Relaxed structures: Hf4TaC5

One point defect at a time was put into Hf4TaC5: C vacancy (next to 5 Hf and 1 Ta); C vacancy (next to 4 Hf and 2 Ta); Ta-on-Hf antisite. The perfect cell has 30 atoms. Its lattice was held, and the atoms relaxed.

A neutral C vacancy (next to 5 Hf and 1 Ta) in Hf4TaC5 (I4/m), 30-atom cell, relaxed in r2SCAN (VASP):
29
Lattice="0 7.2648 0 7.2648 0 0 -3.6324 -3.6324 -6.891" pbc="T T T"
Hf -1.477 -2.899 -6.885
C 0.728 -2.139 -6.882
C -2.16 -0.722 -6.883
Ta 0.024 -0.013 -6.889
C 2.149 0.706 -6.883
Hf 1.466 2.935 -6.887
C 3.631 3.638 -6.875
Hf 0.647 -2.204 -4.594
Hf -2.122 -0.685 -4.594
C -0.022 -0.01 -4.594
Hf 2.13 0.8 -4.594
C 4.341 1.507 -4.594
Hf -0.716 2.182 -4.594
C 1.493 2.898 -4.594
Ta 3.684 3.518 -4.594
C -1.464 4.361 -4.594
C 5.105 -0.722 -2.305
Ta 0.024 -0.013 -2.299
C 2.149 0.706 -2.305
Hf 4.342 1.436 -2.293
C -0.714 2.148 -2.269
Hf 1.466 2.935 -2.301
C 3.631 3.638 -2.313
Hf 5.788 4.366 -2.303
C 0.728 5.126 -2.306
Hf 2.914 5.816 -2.215
Hf 6.546 2.184 -0.082
Hf 0.709 5.068 -0.004
C 2.919 5.78 -0.028

A neutral C vacancy (next to 5 Hf and 1 Ta) in Hf4TaC5 (I4/m), 30-atom cell, relaxed in PBEsol (VASP):
29
Lattice="0 7.2214 0 7.2214 0 0 -3.6107 -3.6107 -6.8508" pbc="T T T"
Hf -1.466 -2.883 -6.845
C 0.723 -2.127 -6.842
C -2.146 -0.718 -6.843
Ta 0.021 -0.012 -6.849
C 2.138 0.703 -6.843
Hf 1.456 2.917 -6.847
C 3.609 3.617 -6.835
Hf 0.649 -2.189 -4.567
Hf -2.114 -0.683 -4.567
C -0.023 -0.01 -4.567
Hf 2.119 0.79 -4.567
C 4.314 1.495 -4.567
Hf -0.711 2.168 -4.567
C 1.485 2.882 -4.567
Ta 3.66 3.502 -4.567
C -1.456 4.335 -4.567
C 5.075 -0.718 -2.292
Ta 0.021 -0.012 -2.286
C 2.138 0.703 -2.292
Hf 4.316 1.428 -2.28
C -0.71 2.135 -2.256
Hf 1.456 2.917 -2.288
C 3.609 3.617 -2.299
Hf 5.755 4.338 -2.289
C 0.723 5.094 -2.293
Hf 2.897 5.781 -2.207
Hf 6.507 2.171 -0.077
Hf 0.705 5.039 -0.003
C 2.901 5.746 -0.028

A neutral C vacancy (next to 4 Hf and 2 Ta) in Hf4TaC5 (I4/m), 30-atom cell, relaxed in r2SCAN (VASP):
{"group": "I4/m", "cell": {"a": 7.265, "c": 13.782}, "sites": [["C", "4e", 0, 0, 0.3322], ["C", "8h", 0.0959, 0.2978, 0.5], ["C", "16i", 0.0977, 0.2929, 0.1661], ["Hf", "8h", 0.1036, 0.3076, 0], ["Hf", "16i", 0.1033, 0.303, 0.334], ["Ta", "2b", 0, 0, 0.5], ["Ta", "4e", 0, 0, 0.1795]]}

A neutral C vacancy (next to 4 Hf and 2 Ta) in Hf4TaC5 (I4/m), 30-atom cell, relaxed in PBEsol (VASP):
{"group": "I4/m", "cell": {"a": 7.221, "c": 13.702}, "sites": [["C", "4e", 0, 0, 0.3325], ["C", "8h", 0.0957, 0.2978, 0.5], ["C", "16i", 0.0977, 0.2931, 0.1661], ["Hf", "8h", 0.1031, 0.3067, 0], ["Hf", "16i", 0.1028, 0.3027, 0.3339], ["Ta", "2b", 0, 0, 0.5], ["Ta", "4e", 0, 0, 0.1791]]}

A neutral Ta-on-Hf antisite in Hf4TaC5 (I4/m), 30-atom cell, relaxed in r2SCAN (VASP):
30
Lattice="0 7.2648 0 7.2648 0 0 -3.6324 -3.6324 -6.891" pbc="T T T"
C -3.631 -3.632 -6.89
Hf -1.454 -2.909 -6.888
C 0.716 -2.143 -6.889
Hf 2.914 -1.455 -6.889
C -2.15 -0.719 -6.854
Hf -2.913 1.452 -6.887
C -0.718 2.144 -6.889
Hf 0.728 -2.174 -4.594
C 2.949 -1.479 -4.594
Ta -2.175 -0.721 -4.594
C -0.032 -0.007 -4.594
Hf 2.17 0.718 -4.594
C 4.36 1.45 -4.594
Hf -0.722 2.184 -4.594
C 1.49 2.916 -4.594
Ta 3.631 3.625 -4.594
C -1.492 4.386 -4.594
C 5.115 -0.719 -2.334
Ta 0.001 0.001 -2.297
C 2.144 0.716 -2.297
Hf 4.352 1.452 -2.301
C -0.718 2.144 -2.299
Hf 1.454 2.912 -2.288
C 3.634 3.633 -2.298
Hf 5.811 4.355 -2.3
C 0.716 5.122 -2.299
Hf 2.914 5.81 -2.299
Ta 3.633 3.634 0
C 5.777 4.348 0
Hf 5.086 6.544 -0.009

A neutral Ta-on-Hf antisite in Hf4TaC5 (I4/m), 30-atom cell, relaxed in PBEsol (VASP):
30
Lattice="0 7.2214 0 7.2214 0 0 -3.6107 -3.6107 -6.8508" pbc="T T T"
Ta 0 0.001 -6.85
C -3.609 -3.611 -6.85
Hf -1.446 -2.893 -6.848
C 0.713 -2.131 -6.85
Hf 2.898 -1.446 -6.848
C -2.137 -0.715 -6.814
Hf -2.896 1.443 -6.847
C -0.714 2.133 -6.849
Hf 0.724 -2.16 -4.567
C 2.931 -1.469 -4.567
Ta -2.163 -0.715 -4.567
C -0.031 -0.006 -4.567
Hf 2.156 0.712 -4.567
C 4.334 1.441 -4.567
Hf -0.717 2.172 -4.567
C 1.48 2.898 -4.567
Ta 3.611 3.602 -4.567
C -1.482 4.359 -4.567
C 5.084 -0.715 -2.32
Ta 0 0.001 -2.284
C 2.132 0.712 -2.284
Hf 4.325 1.443 -2.287
C -0.714 2.133 -2.285
Hf 1.445 2.895 -2.274
C 3.612 3.611 -2.285
Hf 5.776 4.329 -2.287
C 0.713 5.09 -2.285
Hf 2.898 5.775 -2.286
C 5.743 4.322 0
Hf 5.056 6.506 -0.01
